Relaxed structures: BaFCl

Superlattices of BaFCl and BaFBr were built with (100) interfaces. Each has n planes of Cl and then n of Br, and n was varied. Each stands free: its atoms and lattice relaxed, so the two kinds of layer share one in-plane lattice. The two pure crystals are given unstrained, in the same structure.

BaFCl (P4/nmm), relaxed in revPBE (GPAW):
{"group": "P4/nmm", "origin": 2, "cell": {"a": 4.509, "c": 7.473}, "sites": [["Ba", "2c", 0.25, 0.25, 0.7962], ["Cl", "2c", 0.25, 0.25, 0.3539], ["F", "2a", 0.25, 0.75, 0]]}

BaFCl (P4/nmm), relaxed in PBE+SOC (SIESTA):
{"group": "P4/nmm", "origin": 2, "cell": {"a": 4.456, "c": 7.327}, "sites": [["Ba", "2c", 0.25, 0.25, 0.7959], ["Cl", "2c", 0.25, 0.25, 0.353], ["F", "2a", 0.25, 0.75, 0]]}

Ba2F2BrCl (P4mm), 1 + 1 superlattice, relaxed in PBEsol (VASP):
{"group": "P4mm", "cell": {"a": 4.398, "c": 7.293}, "sites": [["Ba", "1a", 0, 0, 0.1996], ["Ba", "1b", 0.5, 0.5, 0.8034], ["Br", "1a", 0, 0, 0.6457], ["Cl", "1b", 0.5, 0.5, 0.3487], ["F", "2c", 0, 0.5, 0.0014]]}

Ba2F2BrCl (P4mm), 1 + 1 superlattice, relaxed in revPBE (GPAW):
{"group": "P4mm", "cell": {"a": 4.551, "c": 7.713}, "sites": [["Ba", "1a", 0, 0, 0.1995], ["Ba", "1b", 0.5, 0.5, 0.8083], ["Br", "1a", 0, 0, 0.6441], ["Cl", "1b", 0.5, 0.5, 0.3453], ["F", "2c", 0, 0.5, 0.0014]]}

Ba2F2BrCl (P4mm), 1 + 1 superlattice, relaxed in PBE+SOC (SIESTA):
{"group": "P4mm", "cell": {"a": 4.511, "c": 7.476}, "sites": [["Ba", "1a", 0, 0, 0.1988], ["Ba", "1b", 0.5, 0.5, 0.805], ["Br", "1a", 0, 0, 0.6452], ["Cl", "1b", 0.5, 0.5, 0.3484], ["F", "2c", 0, 0.5, 0.0013]]}

BaFBr (P4/nmm), relaxed in revPBE (GPAW):
{"group": "P4/nmm", "origin": 2, "cell": {"a": 4.603, "c": 7.855}, "sites": [["Ba", "2c", 0.25, 0.25, 0.8104], ["Br", "2c", 0.25, 0.25, 0.3506], ["F", "2a", 0.25, 0.75, 0]]}

BaFBr (P4/nmm), relaxed in PBE+SOC (SIESTA):
{"group": "P4/nmm", "origin": 2, "cell": {"a": 4.566, "c": 7.582}, "sites": [["Ba", "2c", 0.25, 0.25, 0.809], ["Br", "2c", 0.25, 0.25, 0.3517], ["F", "2a", 0.25, 0.75, 0]]}
